Ga3B2As4Sb (Cm)

This crystal was built from In3B2As4Sb (Cm; itself made from InAs by substitution) by replacing In by Ga.

Method
r2SCAN: meta-GGA DFT (VASP), gave the structure
G0W0@r2SCAN: many-body GW (VASP), at the r2SCAN geometry
PBEsol: plane-wave DFT (VASP), relaxed for itself

Computing times, on virtual CPUs of a shared Intel Xeon server
Method | k-points | One run
r2SCAN (VASP) | 7×5×7 | not given
r2SCAN (GPAW) | 7×5×7 | 5.1 min on 8 CPUs
PBEsol (VASP) | 7×5×7 | not given
r2SCAN+rVV10 (VASP) | 7×5×7 | not given
HSE06 (VASP) | 4×3×4 | not given
G0W0@r2SCAN (VASP) | 3×2×3 | not given
evGW@r2SCAN (VASP) | 3×2×3 | not given
One run is the wall time to compute the 10-atom cell from scratch, at fixed geometry with those k-points, plus any analysis of its bands, orbitals and charges, which differs between methods. Semilocal runs correct the energies, forces and stresses of HSE06 (VASP) for a coarse k-mesh, and a single run's time leaves them out.

The G0W0@r2SCAN k-mesh misses a band edge, which was reached by a step of 0.08 eV along the r2SCAN bands. Spin-orbit coupling is left out of the properties listed below, though the crystal holds Sb.

Structure
data_Ga3B2As4Sb
_symmetry_space_group_name_H-M 'Cm'
_symmetry_Int_Tables_number 8
_cell_length_a 19.957
_cell_length_b 3.811
_cell_length_c 5.415
_cell_angle_alpha 90
_cell_angle_beta 105.52
_cell_angle_gamma 90
loop_
_atom_site_label
_atom_site_fract_x
_atom_site_fract_y
_atom_site_fract_z
B1 0.3071 0 0.5182
B2 0.8991 0 0.1448
As1 0.9901 0 0.024
As2 0.597 0 0.6293
As3 0.2109 0 0.2389
As4 0.3913 0 0.3532
Ga1 0.4882 0 0.7468
Ga2 0.1008 0 0.3648
Ga3 0.7046 0 0.9627
Sb1 0.811 0 0.7672

Properties
Property | Method and value
Band gap (eV) | r2SCAN gives 0.82, G0W0@r2SCAN gives 1.24, PBEsol gives 0.47
Formation energy (eV/atom) | r2SCAN gives −0.137, PBEsol gives −0.034
Volume per atom (Å³) | r2SCAN gives 19.84, PBEsol gives 19.67
Harmonic-mean electron mass (m_e) | PBEsol gives 0.306

In r2SCAN the gap is nearly direct. evGW@r2SCAN tends to overestimate gaps. The self-consistent evGW@r2SCAN in the program VASP gives a band gap of 1.31 eV.

Stability
At 0 K, the machine-learned potential PET-MAD-S 1.6 finds no imaginary vibration in a supercell of 80 atoms.